Trigonal Cs2TlPb3I9 from first principles

This crystal was derived from CsSnI3 (Pm-3m) by replacing 33.3% of the Cs by Rb in an ordered pattern, then replacing Sn by Pb, then replacing Rb by Tl.

How was it computed?
PBE: plane-wave DFT (Quantum ESPRESSO), gave the structure
HSE06: hybrid DFT (our DFT code), at the PBE geometry

Computing times, on virtual CPUs of a shared Intel Xeon (Granite Rapids) server
Method | k-points | One run
PBE (Quantum ESPRESSO) | 3×3×2 | 3.7 min on 8 CPUs
SCAN (GPAW) | 3×3×2 | not given
HSE06 (our DFT code) | 2×2×1 | not given
One run is the wall time to compute the 15-atom cell from scratch, at fixed geometry with those k-points, plus any analysis of its bands, orbitals and charges, which differs between methods.

A machine-learned potential finds that this structure, once disturbed, distorts and gains at least 41 meV per atom. Spin-orbit coupling is left out of the properties listed below, though the crystal holds I, Pb and Tl. The formation energy's elemental references include the I2 molecule.

Where are the atoms?
The crystal is trigonal (P-3m1). Its primitive cell in POSCAR format:
Cs2TlPb3I9
1.0
6.37 0 6.37
0 6.37 6.37
-6.3831 -6.3831 6.3831
Pb I Tl Cs
3 9 1 2
Direct
0 0 0.0029
0.3333 0.3333 0.3333
0.6667 0.6667 0.6637
0.3333 0.8333 0.8333
0.6567 0.1717 0.1564
0.01 0.495 0.5103
0.1717 0.1717 0.1564
0.495 0.495 0.5103
0.8333 0.8333 0.8333
0.8333 0.3333 0.8333
0.1717 0.6567 0.1564
0.495 0.01 0.5103
0.3333 0.3333 0.8333
0.6667 0.6667 0.1327
0 0 0.5339

What is known of its stability?
At 0 K, PBE in our DFT code finds it unstable, with imaginary vibration at the zone centre (down to 33i cm⁻¹).

What does the calculation predict?
Property | Method and value
Band gap (eV) | PBE gives 1.51, HSE06 gives 2.00
Formation energy (eV/atom) | PBE gives −0.981
Volume per atom (Å³) | PBE gives 51.80

In PBE the gap is direct; the valence edge is mainly I p and Pb s; the conduction edge is mainly Pb p.